Trigonal MgHgCu3S5 from first principles

MgHgCu3S5 was modelled from MgHgZn3S5 (R3m; itself made from ZnS by substitution) by replacing Zn by Cu.

How was it computed?
We optimised the atoms and lattice with plane-wave PBEsol in VASP, keeping the symmetry. For comparison we relaxed it with the machine-learned potential PET-OMat-S.

Computing times, on virtual CPUs of a shared server
Method | k-points | One run
PBEsol (VASP) | 9×9×9 | 3.8 min on 4 CPUs
PET-OMat-S | n/a | under 1 s on 1 CPU
One run is the wall time to compute the 10-atom cell from scratch, at fixed geometry with those k-points, plus any analysis of its bands, orbitals and charges, which differs between methods.

The density of states is a broadened average over interpolated bands, and can be 20% or more from the value at the Fermi level itself. The formation energy's elemental references include the S8 molecule.

Where are the atoms?
{"space_group": "R3m (No. 160, hexagonal axes)", "abc_angstrom": [3.759, 3.759, 47.33], "angles": [90, 90, 120], "sites": [["Mg", "3a", 0, 0, 0.003], ["S", "3a", 0, 0, 0.0551], ["S", "3a", 0, 0, 0.4482], ["S", "3a", 0, 0, 0.8414], ["S", "3a", 0, 0, 0.2538], ["S", "3a", 0, 0, 0.6492], ["Cu", "3a", 0, 0, 0.4005], ["Cu", "3a", 0, 0, 0.7949], ["Cu", "3a", 0, 0, 0.6014], ["Hg", "3a", 0, 0, 0.2024]]}

What is known of its stability?
At 0 K, PET-OMat-S finds no imaginary vibration in a supercell of 40 atoms.

What does the calculation predict?
Formation energy (eV/atom): PBEsol gives −0.383, PET-OMat-S gives −0.357
Volume per atom (Å³): PBEsol gives 19.31, PET-OMat-S gives 20.22
Bulk modulus (GPa): PET-OMat-S gives 67
Density of states at E_F (states/eV per atom): PBEsol gives 0.58

It has no band gap in PBEsol, and the states at the Fermi level are mainly Cu d and S p.